Relaxed structures: Pt4NiCu3

A uniaxial stress strained Pt4NiCu3 along [100]. Positive strain is tensile. Indices refer to the conventional cell of the ordered crystal (P4/mmm). On the tetragonal axes of the simpler crystal in which Ni and Cu aren't told apart, [100] is of the type <110>. The atoms and the rest of the lattice relaxed, so that the only stress is the imposed one.

Pt4NiCu3 (P4/mmm), spin-polarized, relaxed in rVV10 (our DFT code):
{"group": "P4/mmm", "cell": {"a": 3.947, "c": 7.25}, "sites": [["Cu", "1b", 0, 0, 0.5], ["Cu", "1c", 0.5, 0.5, 0], ["Cu", "1d", 0.5, 0.5, 0.5], ["Ni", "1a", 0, 0, 0], ["Pt", "4i", 0, 0.5, 0.2471]]}

Pt4NiCu3 (P4/mmm), -1.5% uniaxial strain along [100], spin-polarized, relaxed in PBEsol (VASP):
{"group": "Pmmm", "cell": {"a": 3.789, "b": 3.864, "c": 7.179}, "sites": [["Cu", "1c", 0, 0, 0.5], ["Cu", "1f", 0.5, 0.5, 0], ["Cu", "1h", 0.5, 0.5, 0.5], ["Ni", "1a", 0, 0, 0], ["Pt", "2r", 0, 0.5, 0.2473], ["Pt", "2s", 0.5, 0, 0.247]]}

Pt4NiCu3 (P4/mmm), -1.5% uniaxial strain along [100], spin-polarized, relaxed in r2SCAN (our DFT code):
{"group": "Pmmm", "cell": {"a": 3.829, "b": 3.902, "c": 7.156}, "sites": [["Cu", "1c", 0, 0, 0.5], ["Cu", "1f", 0.5, 0.5, 0], ["Cu", "1h", 0.5, 0.5, 0.5], ["Ni", "1a", 0, 0, 0], ["Pt", "2r", 0, 0.5, 0.2472], ["Pt", "2s", 0.5, 0, 0.247]]}

Pt4NiCu3 (P4/mmm), +1.5% uniaxial strain along [100], spin-polarized, relaxed in PBEsol (VASP):
{"group": "Pmmm", "cell": {"a": 3.832, "b": 3.904, "c": 7.061}, "sites": [["Cu", "1c", 0, 0, 0.5], ["Cu", "1f", 0.5, 0.5, 0], ["Cu", "1h", 0.5, 0.5, 0.5], ["Ni", "1a", 0, 0, 0], ["Pt", "2r", 0, 0.5, 0.2474], ["Pt", "2s", 0.5, 0, 0.2471]]}

Pt4NiCu3 (P4/mmm), +1.5% uniaxial strain along [100], spin-polarized, relaxed in r2SCAN (our DFT code):
{"group": "Pmmm", "cell": {"a": 3.879, "b": 3.945, "c": 7.02}, "sites": [["Cu", "1c", 0, 0, 0.5], ["Cu", "1f", 0.5, 0.5, 0], ["Cu", "1h", 0.5, 0.5, 0.5], ["Ni", "1a", 0, 0, 0], ["Pt", "2r", 0, 0.5, 0.2472], ["Pt", "2s", 0.5, 0, 0.2471]]}

Pt4NiCu3 (P4/mmm), +3% uniaxial strain along [100], spin-polarized, relaxed in PBEsol (VASP):
{"group": "Pmmm", "cell": {"a": 3.823, "b": 3.962, "c": 6.998}, "sites": [["Cu", "1c", 0, 0, 0.5], ["Cu", "1f", 0.5, 0.5, 0], ["Cu", "1h", 0.5, 0.5, 0.5], ["Ni", "1a", 0, 0, 0], ["Pt", "2r", 0, 0.5, 0.2475], ["Pt", "2s", 0.5, 0, 0.247]]}

Pt4NiCu3 (P4/mmm), +3% uniaxial strain along [100], spin-polarized, relaxed in rVV10 (our DFT code):
{"group": "Pmmm", "cell": {"a": 3.932, "b": 4.066, "c": 7.109}, "sites": [["Cu", "1c", 0, 0, 0.5], ["Cu", "1f", 0.5, 0.5, 0], ["Cu", "1h", 0.5, 0.5, 0.5], ["Ni", "1a", 0, 0, 0], ["Pt", "2r", 0, 0.5, 0.2473], ["Pt", "2s", 0.5, 0, 0.2469]]}

Pt4NiCu3 (P4/mmm), +3% uniaxial strain along [100], spin-polarized, relaxed in r2SCAN (our DFT code):
{"group": "Pmmm", "cell": {"a": 3.877, "b": 4.003, "c": 6.944}, "sites": [["Cu", "1c", 0, 0, 0.5], ["Cu", "1f", 0.5, 0.5, 0], ["Cu", "1h", 0.5, 0.5, 0.5], ["Ni", "1a", 0, 0, 0], ["Pt", "2r", 0, 0.5, 0.2473], ["Pt", "2s", 0.5, 0, 0.2471]]}

Pt4NiCu3 (P4/mmm), +3% uniaxial strain along [100], other dimensions held, spin-polarized, relaxed in PBEsol (VASP):
{"group": "Pmmm", "cell": {"a": 3.847, "b": 3.962, "c": 7.12}, "sites": [["Cu", "1c", 0, 0, 0.5], ["Cu", "1f", 0.5, 0.5, 0], ["Cu", "1h", 0.5, 0.5, 0.5], ["Ni", "1a", 0, 0, 0], ["Pt", "2r", 0, 0.5, 0.2472], ["Pt", "2s", 0.5, 0, 0.2466]]}

Pt4NiCu3 (P4/mmm), +3% uniaxial strain along [100], other dimensions held, spin-polarized, relaxed in r2SCAN (our DFT code):
{"group": "Pmmm", "cell": {"a": 3.887, "b": 4.003, "c": 7.092}, "sites": [["Cu", "1c", 0, 0, 0.5], ["Cu", "1f", 0.5, 0.5, 0], ["Cu", "1h", 0.5, 0.5, 0.5], ["Ni", "1a", 0, 0, 0], ["Pt", "2r", 0, 0.5, 0.247], ["Pt", "2s", 0.5, 0, 0.2467]]}
